Relaxed structures: NbCo2Sn

One point defect at a time was put into NbCo2Sn: Nb vacancy (14-fold site); Sn vacancy (14-fold site). The perfect cell has 32 atoms. Its lattice was held, and the atoms relaxed.

A neutral Nb vacancy (14-fold site) in NbCo2Sn (Pmma), 32-atom cell, spin-polarized, relaxed in PBEsol:
{"group": "Amm2", "cell": {"a": 8.707, "b": 11.651, "c": 8.883}, "sites": [["Co", "4d", 0, 0.1338, 0.7353], ["Co", "4d", 0, 0.1403, 0.2922], ["Co", "4e", 0.5, 0.1209, 0.2384], ["Co", "4e", 0.5, 0.1216, 0.7402], ["Co", "8f", 0.2446, 0.1254, 0.5003], ["Co", "8f", 0.2695, 0.1292, 0.9974], ["Nb", "2a", 0, 0, 0.5031], ["Nb", "2b", 0.5, 0, 0.4918], ["Nb", "2b", 0.5, 0, 0.9933], ["Nb", "8f", 0.2477, 0.2485, 0.2481], ["Sn", "4c", 0.2329, 0, 0.2395], ["Sn", "4c", 0.2415, 0, 0.7555], ["Sn", "4d", 0, 0.2196, 0.0111], ["Sn", "4e", 0.5, 0.2444, 0.4909]]}
